Relaxed structures: Ta2Co3Si

In Ta2Co3Si, one Si atom in 6 was replaced by Ga or Sb. All runs used one cell of 36 atoms, in which the atoms and the lattice relaxed.

Ta2Co3Si (P63/mmc), relaxed in HSE06:
{"group": "P6_3/mmc", "cell": {"a": 4.809, "c": 7.429}, "sites": [["Co", "6h", 0.1689, 0.3378, 0.25], ["Si", "2a", 0, 0, 0], ["Ta", "4f", "1/3", "2/3", 0.5616]]}

Ga substituting for Si in Ta2Co3Si (P63/mmc), 1 in 6, relaxed in r2SCAN:
{"group": "R-3", "cell": {"a": 8.331, "c": 22.565}, "sites": [["Co", "18f", 0.0001, 0.1703, 0.9138], ["Co", "18f", 0.0005, 0.1697, 0.2506], ["Co", "18f", 0.0008, 0.8314, 0.4166], ["Ga", "3a", 0, 0, 0], ["Si", "3b", 0, 0, 0.5], ["Si", "6c", 0, 0, 0.1681], ["Si", "6c", 0, 0, 0.3334], ["Ta", "18f", 0.0001, 0.3335, 0.1465], ["Ta", "18f", 0.0002, 0.3353, 0.02]]}

Ga substituting for Si in Ta2Co3Si (P63/mmc), 1 in 6, relaxed in PBEsol:
{"group": "R-3", "cell": {"a": 8.315, "c": 22.447}, "sites": [["Co", "18f", 0.0001, 0.1706, 0.9141], ["Co", "18f", 0.0004, 0.1699, 0.2506], ["Co", "18f", 0.0006, 0.831, 0.4166], ["Ga", "3a", 0, 0, 0], ["Si", "3b", 0, 0, 0.5], ["Si", "6c", 0, 0, 0.168], ["Si", "6c", 0, 0, 0.3334], ["Ta", "18f", 0.0001, 0.3335, 0.1466], ["Ta", "18f", 0.0001, 0.335, 0.02]]}

Ga substituting for Si in Ta2Co3Si (P63/mmc), 1 in 6, relaxed in HSE06:
{"group": "R-3", "cell": {"a": 8.337, "c": 22.377}, "sites": [["Co", "18f", 0, 0.17, 0.913], ["Co", "18f", 0.0006, 0.1695, 0.2508], ["Co", "18f", 0.0011, 0.8319, 0.4165], ["Ga", "3a", 0, 0, 0], ["Si", "3b", 0, 0, 0.5], ["Si", "6c", 0, 0, 0.1686], ["Si", "6c", 0, 0, 0.3335], ["Ta", "18f", 0.0004, 0.6643, 0.9789], ["Ta", "18f", 0.001, 0.3354, 0.8127]]}

Sb substituting for Si in Ta2Co3Si (P63/mmc), 1 in 6, relaxed in r2SCAN:
{"group": "R-3", "cell": {"a": 8.364, "c": 22.702}, "sites": [["Co", "18f", 0.0005, 0.173, 0.9104], ["Co", "18f", 0.0014, 0.1699, 0.2509], ["Co", "18f", 0.0016, 0.8321, 0.4167], ["Sb", "3a", 0, 0, 0], ["Si", "3b", 0, 0, 0.5], ["Si", "6c", 0, 0, 0.1695], ["Si", "6c", 0, 0, 0.3338], ["Ta", "18f", 0.0006, 0.3358, 0.8135], ["Ta", "18f", 0.0012, 0.6598, 0.9792]]}

Sb substituting for Si in Ta2Co3Si (P63/mmc), 1 in 6, relaxed in PBEsol:
{"group": "R-3", "cell": {"a": 8.349, "c": 22.583}, "sites": [["Co", "18f", 0.0004, 0.8271, 0.9107], ["Co", "18f", 0.0014, 0.8313, 0.2509], ["Co", "18f", 0.0016, 0.1697, 0.4167], ["Sb", "3a", 0, 0, 0], ["Si", "3b", 0, 0, 0.5], ["Si", "6c", 0, 0, 0.1693], ["Si", "6c", 0, 0, 0.3338], ["Ta", "18f", 0.0004, 0.6649, 0.8134], ["Ta", "18f", 0.0012, 0.341, 0.9794]]}

Sb substituting for Si in Ta2Co3Si (P63/mmc), 1 in 6, relaxed in HSE06:
{"group": "R-3", "cell": {"a": 8.378, "c": 22.504}, "sites": [["Co", "18f", 0.0009, 0.8316, 0.4168], ["Co", "18f", 0.0015, 0.1721, 0.9095], ["Co", "18f", 0.0023, 0.1704, 0.2516], ["Sb", "3a", 0, 0, 0], ["Si", "3b", 0, 0, 0.5], ["Si", "6c", 0, 0, 0.1711], ["Si", "6c", 0, 0, 0.3346], ["Ta", "18f", 0.0053, 0.3458, 0.8146], ["Ta", "18f", 0.0061, 0.6601, 0.9765]]}
